Magnetic moments of Rb3NiV2O8 (P-3m1)

The starting structure is that of K3V3O8 (P-3m1), with the V on one of its sites replaced by Ni, and K replaced by Rb.

VASP relaxed the atoms and the lattice in PBE+U, with PBE PAW potentials (O, V_pv, Ni_pv, Rb_sv), a 520 eV cutoff, Gaussian smearing of 0.05 eV, U = 3.25 eV on V d, U = 6.2 eV on Ni d and 5×5×3 k-points along the computed cell's own vectors. r2SCAN was run once at that geometry, with no U, from the same starting spins. The spins are collinear and spin–orbit coupling is left out, so no moment has an orbital part. An atom's moment is the part within a sphere round it, so the atoms' moments needn't add up to the cell's. In a test, such moments on V to Ni lay typically 0.2 to 0.4 μB from measured ordered moments. In a test, a search of spin orders like the one below ended with antiparallel spins for three in four known antiferromagnets, and with parallel ones for seven in eight ferromagnets.

Computing times, on virtual CPUs of a shared server
Method | k-points | Work | Runs | Total CPU time
PBE+U (VASP) | 5×5×3 | 1 cell of 14 atoms, relaxed | 14 | 27 h
r2SCAN (VASP) | 5×5×3 | 1 cell of 14 atoms, fixed geometry | 1 | 83 min
A total includes any relaxation, mostly from another method's geometry, and further runs for band edges, spin states, other properties or references, whose cells and meshes can differ.

In a metal, r2SCAN tends to overstate moments. The PBE+U formation energy is against the pure elements, each relaxed by the same method but with no U on V or Ni. It includes the fitted corrections of Wang et al. (2021) that the Materials Project uses: −0.687 eV for each O, −1.700 eV for each V and −2.541 eV for each Ni. In a test on known compounds, such values lay typically 0.05 eV per atom from measured enthalpies, and over 0.18 in one case of ten. It doesn't show whether the crystal is stable against other compounds.

The crystal is trigonal (P-3m1). Its 14-atom cell in fractional coordinates:
a, b, c = 5.879, 5.879, 7.874 Å; α, β, γ = 90°, 90°, 120°
O 0.3333 0.6667 0.9439
O 0.6667 0.3333 0.0561
O 0.3402 0.1701 0.3457
O 0.8299 0.1701 0.3457
O 0.8299 0.6598 0.3457
O 0.1701 0.3402 0.6543
O 0.1701 0.8299 0.6543
O 0.6598 0.8299 0.6543
V 0.3333 0.6667 0.7266
V 0.6667 0.3333 0.2734
Ni 0 0 0.5
Rb 0 0 0
Rb 0.3333 0.6667 0.298
Rb 0.6667 0.3333 0.702

Spin moments in μB, in the same order of atoms:
PBE+U: 0.04 0.04 0.03 0.03 0.03 0.03 0.03 0.03 0.04 0.04 1.81 0.00 0.00 0.00
r2SCAN: 0.14 0.14 0.12 0.12 0.12 0.12 0.12 0.12 −0.02 −0.02 1.90 0.00 0.00 0.00

Property | Method and value
Net spin moment of the 14-atom cell | PBE+U gives 2.18 μB, r2SCAN gives 3.00 μB
Formation energy | PBE+U gives −2.077 eV/atom
Volume | PBE+U gives 16.83 Å³ per atom

In PBE+U the state given has parallel spins, and no gap or one of under 0.1 eV. Its spins started with sizes of 3 μB on V and 1 μB on Ni. The crystal was first relaxed from a start with parallel spins, and two other patterns of signs were then tried at that geometry. The first state is the one given. The nearest other had antiparallel spins that cancel, and lay within 1 meV per atom of Ni of it, above or below. So small a difference leaves the true order open. The relaxation kept the symmetry of the atoms and their starting spins. Any distortions of under 0.02 Å were then averaged out. r2SCAN reached another spin state than PBE+U did.